Relaxed structures: WV4

Biaxial strain was applied to WV4 in the (001) plane. Positive strain is tensile. The atoms and the rest of the lattice relaxed, so that the only stress is the imposed one.

WV4 (I4/m), -1% biaxial strain in the (001) plane, relaxed in r2SCAN (VASP):
{"group": "I4/m", "cell": {"a": 6.684, "c": 3.062}, "sites": [["V", "8h", 0.0977, 0.6977, 0.5], ["W", "2a", 0, 0, 0]]}

WV4 (I4/m), -1% biaxial strain in the (001) plane, relaxed in PBEsol (GPAW):
{"group": "I4/m", "cell": {"a": 6.645, "c": 3.041}, "sites": [["V", "8h", 0.0984, 0.6975, 0.5], ["W", "2a", 0, 0, 0]]}

WV4 (I4/m), +1% biaxial strain in the (001) plane, relaxed in r2SCAN (VASP):
{"group": "I4/m", "cell": {"a": 6.819, "c": 3.005}, "sites": [["V", "8h", 0.0977, 0.6982, 0.5], ["W", "2a", 0, 0, 0]]}

WV4 (I4/m), +1% biaxial strain in the (001) plane, relaxed in PBEsol (GPAW):
{"group": "I4/m", "cell": {"a": 6.779, "c": 2.985}, "sites": [["V", "8h", 0.0985, 0.698, 0.5], ["W", "2a", 0, 0, 0]]}

WV4 (I4/m), +2% biaxial strain in the (001) plane, relaxed in r2SCAN (VASP):
{"group": "I4/m", "cell": {"a": 6.887, "c": 2.975}, "sites": [["V", "8h", 0.0979, 0.6984, 0.5], ["W", "2a", 0, 0, 0]]}

WV4 (I4/m), +2% biaxial strain in the (001) plane, relaxed in PBEsol (GPAW):
{"group": "I4/m", "cell": {"a": 6.846, "c": 2.956}, "sites": [["V", "8h", 0.0986, 0.6981, 0.5], ["W", "2a", 0, 0, 0]]}

WV4 (I4/m), +2% biaxial strain in the (001) plane, other dimensions held, relaxed in r2SCAN (VASP):
{"group": "I4/m", "cell": {"a": 6.887, "c": 3.033}, "sites": [["V", "8h", 0.0972, 0.699, 0.5], ["W", "2a", 0, 0, 0]]}

WV4 (I4/m), +2% biaxial strain in the (001) plane, other dimensions held, relaxed in PBEsol (GPAW):
{"group": "I4/m", "cell": {"a": 6.846, "c": 3.013}, "sites": [["V", "8h", 0.098, 0.6987, 0.5], ["W", "2a", 0, 0, 0]]}
